Relaxed structures: TiCoGe

In TiCoGe, every Co atom was replaced by Mo, Pd or W. Each began in the structure of TiCoGe, and the atoms and the lattice relaxed within its symmetry.

TiPdGe (P-62m), held on the lattice of TiCoGe, relaxed in PBEsol:
{"group": "P-62m", "cell": {"a": 6.086, "c": 3.72}, "sites": [["Ge", "1b", 0, 0, 0.5], ["Ge", "2c", "1/3", "2/3", 0], ["Pd", "3f", 0, 0.2526, 0], ["Ti", "3g", 0, 0.5795, 0.5]]}
